Relaxed structures: Nb2O5

In Nb2O5, every Nb atom was replaced by V or Ta. Each began in the structure of Nb2O5, and the atoms and the lattice relaxed within its symmetry.

Nb2O5 (C2/c), relaxed in LAK (VASP):
{"group": "C2/c", "cell": {"a": 12.956, "b": 4.959, "c": 5.682, "beta": 104.79}, "sites": [["Nb", "8f", 0.1398, 0.242, 0.7462], ["O", "4e", 0, 0.1019, 0.75], ["O", "8f", 0.1085, 0.444, 0.4687], ["O", "8f", 0.2056, 0.0708, 0.1267]]}

Nb2O5 (C2/c), relaxed in BLYP (SIESTA):
{"group": "C2/c", "cell": {"a": 13.013, "b": 4.993, "c": 5.709, "beta": 103.36}, "sites": [["Nb", "8f", 0.1412, 0.2431, 0.7556], ["O", "4e", 0, 0.1128, 0.75], ["O", "8f", 0.1119, 0.4513, 0.4853], ["O", "8f", 0.205, 0.0664, 0.1277]]}

V2O5 (C2/c), relaxed in PBE (VASP):
{"group": "C2/c", "cell": {"a": 11.968, "b": 4.701, "c": 5.425, "beta": 103.31}, "sites": [["O", "4e", 0, 0.1187, 0.75], ["O", "8f", 0.1108, 0.4418, 0.4875], ["O", "8f", 0.2038, 0.0652, 0.1328], ["V", "8f", 0.1418, 0.2403, 0.7425]]}

V2O5 (C2/c), relaxed in LAK (VASP):
{"group": "C2/c", "cell": {"a": 11.956, "b": 4.681, "c": 5.374, "beta": 104.1}, "sites": [["O", "4e", 0, 0.1113, 0.75], ["O", "8f", 0.1083, 0.438, 0.4759], ["O", "8f", 0.2042, 0.0695, 0.1316], ["V", "8f", 0.141, 0.2398, 0.7391]]}

V2O5 (C2/c), relaxed in BLYP (SIESTA):
{"group": "C2/c", "cell": {"a": 12.044, "b": 4.739, "c": 5.51, "beta": 103.17}, "sites": [["O", "4e", 0, 0.117, 0.25], ["O", "8f", 0.1099, 0.4419, 0.9889], ["O", "8f", 0.2037, 0.0638, 0.6329], ["V", "8f", 0.1416, 0.2406, 0.2409]]}

Ta2O5 (C2/c), relaxed in LAK (VASP):
{"group": "C2/c", "cell": {"a": 12.891, "b": 4.893, "c": 5.586, "beta": 103.64}, "sites": [["O", "4e", 0, 0.1038, 0.75], ["O", "8f", 0.1101, 0.4459, 0.4756], ["O", "8f", 0.2047, 0.0696, 0.1272], ["Ta", "8f", 0.14, 0.2463, 0.7626]]}

Ta2O5 (C2/c), relaxed in BLYP (SIESTA):
{"group": "C2/c", "cell": {"a": 13.007, "b": 4.957, "c": 5.647, "beta": 102.83}, "sites": [["O", "4e", 0, 0.1093, 0.75], ["O", "8f", 0.1115, 0.4504, 0.4846], ["O", "8f", 0.2044, 0.0674, 0.1272], ["Ta", "8f", 0.1409, 0.2468, 0.7674]]}

V2O5 (C2/c), held on the lattice of Nb2O5, relaxed in PBE (VASP):
{"group": "C2/c", "cell": {"a": 12.879, "b": 4.941, "c": 5.636, "beta": 103.71}, "sites": [["O", "4e", 0, 0.1249, 0.75], ["O", "8f", 0.1056, 0.4123, 0.4117], ["O", "8f", 0.2099, 0.0922, 0.7942], ["V", "8f", 0.1157, 0.3092, 0.716]]}

V2O5 (C2/c), held on the lattice of Nb2O5, relaxed in LAK (VASP):
{"group": "C2/c", "cell": {"a": 12.956, "b": 4.959, "c": 5.683, "beta": 104.79}, "sites": [["O", "4e", 0, 0.1273, 0.75], ["O", "8f", 0.1053, 0.4145, 0.4143], ["O", "8f", 0.2105, 0.0875, 0.7943], ["V", "8f", 0.1165, 0.3083, 0.7171]]}

V2O5 (C2/c), held on the lattice of Nb2O5, relaxed in BLYP (SIESTA):
{"group": "C2/c", "cell": {"a": 13.013, "b": 4.993, "c": 5.709, "beta": 103.35}, "sites": [["O", "4e", 0, 0.1248, 0.75], ["O", "8f", 0.106, 0.4145, 0.4148], ["O", "8f", 0.2091, 0.0954, 0.7961], ["V", "8f", 0.1152, 0.3103, 0.7179]]}
